Relaxed structures: Sr2ScSbO6

The outermost plane of O on both faces of a (010) film of Sr2ScSbO6 was replaced by S or Se. The film has 40 atoms in its cell. They relaxed, at the in-plane lattice that an earlier step gave it.

A (010) film of Sr2ScSbO6, about 11 Å thick, relaxed in PBEsol:
40
Lattice="5.6777 -0.0001 0 -0.0088 8.0143 0 0 0 24.1109" pbc="T T F"
O 1.007 4.058 6.834
O 1.162 7.94 6.781
Sr 0.039 2.037 7.596
O 3.2 6.08 7.6
O 2.823 1.948 7.778
Sc 2.622 4.064 7.78
Sr 5.667 5.978 7.828
Sb 2.712 7.973 7.885
O 4.47 0.142 8.838
O 4.51 3.825 9.013
O 1.658 4.226 9.542
O 1.725 7.804 9.539
Sr 2.879 2.045 10.488
O 0.294 2.044 10.649
Sb 5.658 4.018 10.611
O 5.371 5.979 10.592
Sc 5.646 7.998 10.624
Sr 2.831 5.989 10.862
O 4.077 3.789 11.814
O 4.008 0.218 11.873
O 1.165 4.225 12.238
O 1.233 7.796 12.296
Sr 5.674 1.982 13.249
Sb 2.824 0.011 13.5
O 2.537 1.972 13.519
Sc 2.812 3.991 13.486
O 3.128 6.051 13.462
Sr 0.036 6.053 13.623
O 4.501 0.219 14.569
O 4.569 3.797 14.572
O 1.667 7.832 15.098
O 1.627 4.15 15.273
Sb 5.555 3.966 16.226
Sc 5.465 0.057 16.331
Sr 2.833 1.971 16.283
O 5.657 5.955 16.333
O 0.366 2.073 16.511
Sr 2.873 6.044 16.515
O 3.85 0.051 17.277
O 4.006 3.933 17.33

A (010) film of Sr2ScSbO6, about 11 Å thick, relaxed in r2SCAN:
40
Lattice="5.6777 -0.0001 0 -0.0088 8.0143 0 0 0 24.1109" pbc="T T F"
O 1.008 4.042 6.795
O 1.169 7.961 6.767
Sr -0.002 2.032 7.58
O 3.166 6.09 7.58
O 2.893 1.935 7.724
Sc 2.62 4.052 7.751
Sr 5.667 5.979 7.785
Sb 2.714 7.981 7.865
O 4.455 0.105 8.838
O 4.5 3.863 9.021
O 1.639 4.196 9.517
O 1.725 7.839 9.508
Sr 2.872 2.045 10.521
O 0.25 2.051 10.637
Sb 5.66 4.017 10.605
O 5.421 5.972 10.608
Sc 5.649 8.001 10.619
Sr 2.838 5.987 10.827
O 4.096 3.822 11.818
O 4.018 0.185 11.894
O 1.175 4.192 12.217
O 1.253 7.829 12.292
Sr 0.004 1.98 13.284
Sb 2.826 0.01 13.506
O 2.586 1.965 13.503
Sc 2.815 3.994 13.492
O 3.084 6.058 13.473
Sr 0.029 6.052 13.59
O 4.482 0.188 14.594
O 4.568 3.832 14.602
O 1.657 7.871 15.09
O 1.611 4.112 15.272
Sb 5.557 3.974 16.246
Sr 2.832 1.972 16.325
Sc 5.463 0.045 16.36
O 0.05 5.942 16.387
O 0.332 2.083 16.53
Sr 2.833 6.039 16.53
O 3.851 0.035 17.316
O 4.012 3.953 17.344

A (010) film of Sr2ScSbO6, about 11 Å thick, with S for the outermost O, relaxed in PBEsol:
40
Lattice="5.6777 -0.0001 0 -0.0088 8.0143 0 0 0 23.5484" pbc="T T F"
S 1.375 7.919 5.747
S 0.985 4.11 5.876
Sr 0.092 2.035 7.497
Sc 2.721 4.043 7.523
Sb 2.772 7.982 7.58
O 2.726 1.972 7.736
O 3.201 6.035 7.678
Sr 5.667 5.995 7.684
O 4.49 0.164 8.567
O 4.485 3.816 8.784
O 1.62 7.811 9.146
O 1.564 4.208 9.184
Sr 2.837 2.043 10.259
O 0.272 2.043 10.403
Sb 5.643 4.008 10.367
O 5.369 5.974 10.352
Sc 5.641 8.011 10.362
Sr 2.821 5.984 10.46
O 4.005 0.203 11.593
O 4.072 3.798 11.566
O 1.161 4.211 11.955
O 1.229 7.806 11.983
Sr 5.664 1.977 13.088
O 3.106 6.05 13.145
Sb 2.808 0.001 13.182
O 2.534 1.967 13.196
Sc 2.806 4.004 13.187
Sr -0.007 6.05 13.289
O 4.408 0.201 14.364
O 4.464 3.804 14.402
O 1.642 7.823 14.764
O 1.647 4.171 14.981
O 5.561 5.979 15.813
O 0.367 2.028 15.87
Sr 2.833 1.988 15.865
Sc 5.564 0.036 16.025
Sb 5.615 3.975 15.968
Sr 2.926 6.042 16.052
S 3.828 0.103 17.672
S 4.218 3.911 17.801

A (010) film of Sr2ScSbO6, about 11 Å thick, with S for the outermost O, relaxed in r2SCAN:
40
Lattice="5.6777 -0.0001 0 -0.0088 8.0143 0 0 0 23.5484" pbc="T T F"
S 1.385 7.942 5.722
S 0.971 4.082 5.833
Sr 0.055 2.031 7.496
Sc 2.715 4.035 7.487
O 3.163 6.044 7.648
Sr 5.664 5.995 7.644
Sb 2.772 7.988 7.558
O 2.792 1.966 7.702
O 4.472 0.127 8.57
O 4.473 3.855 8.796
O 1.619 7.846 9.112
O 1.548 4.177 9.16
Sr 2.84 2.044 10.267
O 0.233 2.05 10.385
Sb 5.648 4.009 10.359
Sr 2.83 5.981 10.43
O 5.417 5.968 10.354
Sc 5.647 8.011 10.359
O 4.019 0.174 11.616
O 4.096 3.829 11.572
O 1.176 4.182 11.933
O 1.253 7.836 11.976
Sr 5.673 1.974 13.119
Sb 2.813 0.002 13.19
O 2.582 1.961 13.194
Sc 2.812 4.003 13.19
O 3.068 6.057 13.163
Sr -0.003 6.051 13.281
O 4.392 0.17 14.388
O 4.462 3.839 14.436
O 1.63 7.862 14.752
O 1.628 4.135 14.979
O 5.627 5.973 15.846
O 0.329 2.037 15.901
Sr 2.829 1.988 15.905
Sb 5.615 3.981 15.99
Sc 5.558 0.028 16.061
Sr 2.889 6.038 16.052
S 3.814 0.075 17.715
S 4.228 3.935 17.827

A (010) film of Sr2ScSbO6, about 11 Å thick, with Se for the outermost O, relaxed in PBEsol:
40
Lattice="5.6777 -0.0001 0 -0.0088 8.0143 0 0 0 23.5484" pbc="T T F"
Se 1.392 7.941 5.562
Se 0.934 4.098 5.709
Sc 2.737 4.036 7.508
Sr 0.095 2.032 7.564
Sb 2.784 7.985 7.556
O 3.193 6.027 7.693
Sr 5.664 5.999 7.701
O 2.728 1.979 7.752
O 4.477 0.157 8.588
O 4.467 3.82 8.809
O 1.603 7.814 9.11
O 1.546 4.207 9.156
Sr 2.846 2.042 10.262
O 0.28 2.043 10.399
Sb 5.649 4.009 10.373
Sr 2.825 5.985 10.432
O 5.374 5.973 10.36
Sc 5.649 8.01 10.364
O 4.023 0.206 11.603
O 4.092 3.793 11.584
O 1.18 4.213 11.945
O 1.249 7.8 11.965
Sr 5.669 1.978 13.116
O 3.114 6.05 13.15
Sb 2.815 0.002 13.175
O 2.539 1.966 13.188
Sc 2.815 4.003 13.184
Sr 0.002 6.049 13.286
O 4.39 0.2 14.392
O 4.446 3.806 14.439
O 1.624 7.828 14.74
O 1.634 4.164 14.96
Sr 2.829 1.992 15.847
O 5.563 5.986 15.797
O 0.359 2.02 15.856
Sc 5.58 0.029 16.041
Sb 5.627 3.978 15.992
Sr 2.929 6.039 15.985
Se 3.777 0.09 17.839
Se 4.236 3.934 17.987

A (010) film of Sr2ScSbO6, about 11 Å thick, with Se for the outermost O, relaxed in r2SCAN:
40
Lattice="5.6777 -0.0001 0 -0.0088 8.0143 0 0 0 23.5484" pbc="T T F"
Se 1.414 7.961 5.531
Se 0.913 4.072 5.67
Sc 2.731 4.031 7.473
Sb 2.784 7.991 7.536
Sr 0.06 2.025 7.556
O 2.788 1.973 7.72
O 3.157 6.035 7.663
Sr 5.661 6 7.663
O 4.459 0.123 8.589
O 4.457 3.857 8.819
O 1.533 4.176 9.136
O 1.6 7.847 9.076
Sr 2.847 2.044 10.268
O 0.241 2.05 10.383
Sb 5.654 4.01 10.365
Sr 2.834 5.982 10.406
O 5.421 5.968 10.361
Sc 5.655 8.01 10.362
O 4.035 0.177 11.625
O 4.114 3.825 11.589
O 1.192 4.184 11.924
O 1.27 7.832 11.96
Sr -0.001 1.975 13.142
Sb 2.82 0.003 13.184
O 2.586 1.96 13.188
Sc 2.82 4.003 13.186
O 3.075 6.057 13.165
Sr 0.004 6.051 13.281
O 4.376 0.169 14.413
O 4.444 3.84 14.472
O 1.614 7.865 14.729
O 1.616 4.13 14.96
O 5.623 5.98 15.828
O 0.322 2.028 15.885
Sr 2.827 1.993 15.885
Sb 5.627 3.984 16.013
Sr 2.895 6.033 15.993
Sc 5.575 0.023 16.076
Se 3.756 0.064 17.878
Se 4.257 3.954 18.018
